Relaxed structures: BaPt2In

In BaPt2In, every Pt atom was replaced by Cu or Au. Each began in the structure of BaPt2In, and the atoms and the lattice relaxed within its symmetry.

BaPt2In (R-3m), relaxed in optB88-vdW (VASP):
{"group": "R-3m", "cell": {"a": 4.677, "c": 16.373}, "sites": [["Ba", "3a", 0, 0, 0], ["In", "3b", 0, 0, 0.5], ["Pt", "6c", 0, 0, 0.1996]]}

BaPt2In (R-3m), relaxed in r2SCAN+rVV10 (our DFT code):
{"group": "R-3m", "cell": {"a": 4.632, "c": 16.384}, "sites": [["Ba", "3a", 0, 0, 0], ["In", "3b", 0, 0, 0.5], ["Pt", "6c", 0, 0, 0.1958]]}

BaPt2In (R-3m), relaxed in MS1 (VASP):
{"group": "R-3m", "cell": {"a": 4.65, "c": 16.638}, "sites": [["Ba", "3a", 0, 0, 0], ["In", "3b", 0, 0, 0.5], ["Pt", "6c", 0, 0, 0.1898]]}

BaPt2In (R-3m), relaxed in HSE06 (our DFT code):
{"group": "R-3m", "cell": {"a": 4.668, "c": 16.53}, "sites": [["Ba", "3a", 0, 0, 0], ["In", "3b", 0, 0, 0.5], ["Pt", "6c", 0, 0, 0.1937]]}

BaPt2In (R-3m), relaxed in HSEsol+SOC (our DFT code):
{"group": "R-3m", "cell": {"a": 4.625, "c": 16.345}, "sites": [["Ba", "3a", 0, 0, 0], ["In", "3b", 0, 0, 0.5], ["Pt", "6c", 0, 0, 0.1918]]}

BaPt2In (R-3m), relaxed in LDA (SIESTA):
{"group": "R-3m", "cell": {"a": 4.599, "c": 16.044}, "sites": [["Ba", "3a", 0, 0, 0], ["In", "3b", 0, 0, 0.5], ["Pt", "6c", 0, 0, 0.1965]]}

BaCu2In (R-3m), relaxed in optB88-vdW (VASP):
{"group": "R-3m", "cell": {"a": 4.571, "c": 16.645}, "sites": [["Ba", "3a", 0, 0, 0], ["Cu", "6c", 0, 0, 0.1916], ["In", "3b", 0, 0, 0.5]]}

BaCu2In (R-3m), relaxed in r2SCAN+rVV10 (our DFT code):
{"group": "R-3m", "cell": {"a": 4.492, "c": 16.945}, "sites": [["Ba", "3a", 0, 0, 0], ["Cu", "6c", 0, 0, 0.1868], ["In", "3b", 0, 0, 0.5]]}

BaCu2In (R-3m), relaxed in HSEsol+SOC (our DFT code):
{"group": "R-3m", "cell": {"a": 4.506, "c": 16.857}, "sites": [["Ba", "3a", 0, 0, 0], ["Cu", "6c", 0, 0, 0.1861], ["In", "3b", 0, 0, 0.5]]}

BaCu2In (R-3m), relaxed in LDA (SIESTA):
{"group": "R-3m", "cell": {"a": 4.448, "c": 16.365}, "sites": [["Ba", "3a", 0, 0, 0], ["Cu", "6c", 0, 0, 0.1888], ["In", "3b", 0, 0, 0.5]]}

BaAu2In (R-3m), relaxed in PBEsol (our DFT code):
{"group": "R-3m", "cell": {"a": 4.761, "c": 16.37}, "sites": [["Au", "6c", 0, 0, 0.2038], ["Ba", "3a", 0, 0, 0], ["In", "3b", 0, 0, 0.5]]}

BaAu2In (R-3m), relaxed in optB88-vdW (VASP):
{"group": "R-3m", "cell": {"a": 4.878, "c": 16.155}, "sites": [["Au", "6c", 0, 0, 0.213], ["Ba", "3a", 0, 0, 0], ["In", "3b", 0, 0, 0.5]]}

BaAu2In (R-3m), relaxed in r2SCAN+rVV10 (our DFT code):
{"group": "R-3m", "cell": {"a": 4.767, "c": 16.574}, "sites": [["Au", "6c", 0, 0, 0.2049], ["Ba", "3a", 0, 0, 0], ["In", "3b", 0, 0, 0.5]]}

BaAu2In (R-3m), relaxed in MS1 (VASP):
{"group": "R-3m", "cell": {"a": 4.749, "c": 17.02}, "sites": [["Au", "6c", 0, 0, 0.2005], ["Ba", "3a", 0, 0, 0], ["In", "3b", 0, 0, 0.5]]}

BaAu2In (R-3m), relaxed in HSE06 (our DFT code):
{"group": "R-3m", "cell": {"a": 4.797, "c": 16.999}, "sites": [["Au", "6c", 0, 0, 0.2011], ["Ba", "3a", 0, 0, 0], ["In", "3b", 0, 0, 0.5]]}

BaAu2In (R-3m), relaxed in HSEsol+SOC (our DFT code):
{"group": "R-3m", "cell": {"a": 4.719, "c": 16.828}, "sites": [["Au", "6c", 0, 0, 0.1995], ["Ba", "3a", 0, 0, 0], ["In", "3b", 0, 0, 0.5]]}

BaAu2In (R-3m), relaxed in LDA (SIESTA):
{"group": "R-3m", "cell": {"a": 4.741, "c": 16.036}, "sites": [["Au", "6c", 0, 0, 0.206], ["Ba", "3a", 0, 0, 0], ["In", "3b", 0, 0, 0.5]]}

BaCu2In (R-3m), held on the lattice of BaPt2In, relaxed in r2SCAN (our DFT code):
{"group": "R-3m", "cell": {"a": 4.657, "c": 16.553}, "sites": [["Ba", "3a", 0, 0, 0], ["Cu", "6c", 0, 0, 0.1867], ["In", "3b", 0, 0, 0.5]]}

BaCu2In (R-3m), held on the lattice of BaPt2In, relaxed in PBEsol (our DFT code):
{"group": "R-3m", "cell": {"a": 4.633, "c": 16.239}, "sites": [["Ba", "3a", 0, 0, 0], ["Cu", "6c", 0, 0, 0.1875], ["In", "3b", 0, 0, 0.5]]}

BaCu2In (R-3m), held on the lattice of BaPt2In, relaxed in optB88-vdW (VASP):
{"group": "R-3m", "cell": {"a": 4.677, "c": 16.373}, "sites": [["Ba", "3a", 0, 0, 0], ["Cu", "6c", 0, 0, 0.1922], ["In", "3b", 0, 0, 0.5]]}

BaCu2In (R-3m), held on the lattice of BaPt2In, relaxed in r2SCAN+rVV10 (our DFT code):
{"group": "R-3m", "cell": {"a": 4.633, "c": 16.385}, "sites": [["Ba", "3a", 0, 0, 0], ["Cu", "6c", 0, 0, 0.1874], ["In", "3b", 0, 0, 0.5]]}

BaCu2In (R-3m), held on the lattice of BaPt2In, relaxed in HSE06 (our DFT code):
{"group": "R-3m", "cell": {"a": 4.668, "c": 16.529}, "sites": [["Ba", "3a", 0, 0, 0], ["Cu", "6c", 0, 0, 0.1879], ["In", "3b", 0, 0, 0.5]]}

BaCu2In (R-3m), held on the lattice of BaPt2In, relaxed in HSEsol+SOC (our DFT code):
{"group": "R-3m", "cell": {"a": 4.625, "c": 16.343}, "sites": [["Ba", "3a", 0, 0, 0], ["Cu", "6c", 0, 0, 0.187], ["In", "3b", 0, 0, 0.5]]}

BaCu2In (R-3m), held on the lattice of BaPt2In, relaxed in LDA (SIESTA):
{"group": "R-3m", "cell": {"a": 4.598, "c": 16.046}, "sites": [["Ba", "3a", 0, 0, 0], ["Cu", "6c", 0, 0, 0.1886], ["In", "3b", 0, 0, 0.5]]}
